Relaxed structures: SrPtAgGe2

In SrPtAgGe2, every Sr atom was replaced by Na, Ca or Eu. Each began in the structure of SrPtAgGe2, and the atoms and the lattice relaxed within its symmetry.

SrPtAgGe2 (I-4m2), relaxed in PBEsol+U (VASP):
{"group": "I-4m2", "cell": {"a": 4.426, "c": 10.308}, "sites": [["Ag", "2d", 0, 0.5, 0.75], ["Ge", "4e", 0, 0, 0.3755], ["Pt", "2c", 0, 0.5, 0.25], ["Sr", "2a", 0, 0, 0]]}

SrPtAgGe2 (I-4m2), relaxed in r2SCAN (our DFT code):
{"group": "I-4m2", "cell": {"a": 4.456, "c": 10.355}, "sites": [["Ag", "2d", 0, 0.5, 0.75], ["Ge", "4e", 0, 0, 0.3761], ["Pt", "2c", 0, 0.5, 0.25], ["Sr", "2a", 0, 0, 0]]}

SrPtAgGe2 (I-4m2), relaxed in HSE06 (our DFT code):
{"group": "I-4m2", "cell": {"a": 4.469, "c": 10.317}, "sites": [["Ag", "2d", 0, 0.5, 0.75], ["Ge", "4e", 0, 0, 0.3762], ["Pt", "2c", 0, 0.5, 0.25], ["Sr", "2a", 0, 0, 0]]}

NaPtAgGe2 (I-4m2), relaxed in PBEsol+U (VASP):
{"group": "I-4m2", "cell": {"a": 4.35, "c": 10.186}, "sites": [["Ag", "2c", 0, 0.5, 0.25], ["Ge", "4e", 0, 0, 0.3774], ["Na", "2a", 0, 0, 0], ["Pt", "2d", 0, 0.5, 0.75]]}

NaPtAgGe2 (I-4m2), relaxed in r2SCAN (our DFT code):
{"group": "I-4m2", "cell": {"a": 4.367, "c": 10.184}, "sites": [["Ag", "2c", 0, 0.5, 0.25], ["Ge", "4e", 0, 0, 0.3781], ["Na", "2a", 0, 0, 0], ["Pt", "2d", 0, 0.5, 0.75]]}

NaPtAgGe2 (started in I-4m2), relaxed in HSE06 (our DFT code):
{"group": "F222", "cell": {"a": 6.309, "b": 6.312, "c": 9.865}, "sites": [["Ag", "4c", 0.25, 0.25, 0.25], ["Ge", "8g", 0, 0, 0.3743], ["Na", "4a", 0, 0, 0], ["Pt", "4d", 0.25, 0.25, 0.75]]}

CaPtAgGe2 (I-4m2), relaxed in PBEsol+U (VASP):
{"group": "I-4m2", "cell": {"a": 4.339, "c": 10.231}, "sites": [["Ag", "2d", 0, 0.5, 0.75], ["Ca", "2a", 0, 0, 0], ["Ge", "4e", 0, 0, 0.379], ["Pt", "2c", 0, 0.5, 0.25]]}

CaPtAgGe2 (I-4m2), relaxed in HSE06 (our DFT code):
{"group": "I-4m2", "cell": {"a": 4.372, "c": 10.252}, "sites": [["Ag", "2d", 0, 0.5, 0.75], ["Ca", "2a", 0, 0, 0], ["Ge", "4e", 0, 0, 0.3801], ["Pt", "2c", 0, 0.5, 0.25]]}

EuPtAgGe2 (I-4m2), spin-polarized, not the ground state, relaxed in PBEsol+U (VASP):
{"group": "I-4m2", "cell": {"a": 4.386, "c": 10.278}, "sites": [["Ag", "2d", 0, 0.5, 0.75], ["Eu", "2a", 0, 0, 0], ["Ge", "4e", 0, 0, 0.3775], ["Pt", "2c", 0, 0.5, 0.25]]}

EuPtAgGe2 (I-4m2), spin-polarized, not the ground state, relaxed in r2SCAN (our DFT code):
{"group": "I-4m2", "cell": {"a": 4.387, "c": 10.328}, "sites": [["Ag", "2d", 0, 0.5, 0.75], ["Eu", "2a", 0, 0, 0], ["Ge", "4e", 0, 0, 0.3796], ["Pt", "2c", 0, 0.5, 0.25]]}

EuPtAgGe2 (I-4m2), spin-polarized, not the ground state, relaxed in HSE06 (our DFT code):
{"group": "I-4m2", "cell": {"a": 4.424, "c": 10.331}, "sites": [["Ag", "2d", 0, 0.5, 0.75], ["Eu", "2a", 0, 0, 0], ["Ge", "4e", 0, 0, 0.378], ["Pt", "2c", 0, 0.5, 0.25]]}

CaPtAgGe2 (F222), held on the lattice of SrPtAgGe2, relaxed in PBEsol (our DFT code):
{"group": "F222", "cell": {"a": 6.249, "b": 6.251, "c": 10.293}, "sites": [["Ag", "4c", 0.25, 0.25, 0.25], ["Ca", "4a", 0, 0, 0], ["Ge", "8g", 0, 0, 0.3771], ["Pt", "4d", 0.25, 0.25, 0.75]]}

CaPtAgGe2 (F222), held on the lattice of SrPtAgGe2, relaxed in PBEsol+U (VASP):
{"group": "F222", "cell": {"a": 6.259, "b": 6.26, "c": 10.309}, "sites": [["Ag", "4c", 0.25, 0.25, 0.25], ["Ca", "4a", 0, 0, 0], ["Ge", "8g", 0, 0, 0.3766], ["Pt", "4d", 0.25, 0.25, 0.75]]}

CaPtAgGe2 (started in F222), held on the lattice of SrPtAgGe2, relaxed in r2SCAN (our DFT code):
{"group": "I-4m2", "cell": {"a": 4.456, "c": 10.355}, "sites": [["Ag", "2d", 0, 0.5, 0.75], ["Ca", "2a", 0, 0, 0], ["Ge", "4e", 0, 0, 0.3774], ["Pt", "2c", 0, 0.5, 0.25]]}

CaPtAgGe2 (started in F222), held on the lattice of SrPtAgGe2, relaxed in HSE06 (our DFT code):
{"group": "I-4m2", "cell": {"a": 4.468, "c": 10.318}, "sites": [["Ag", "2d", 0, 0.5, 0.75], ["Ca", "2a", 0, 0, 0], ["Ge", "4e", 0, 0, 0.3776], ["Pt", "2c", 0, 0.5, 0.25]]}
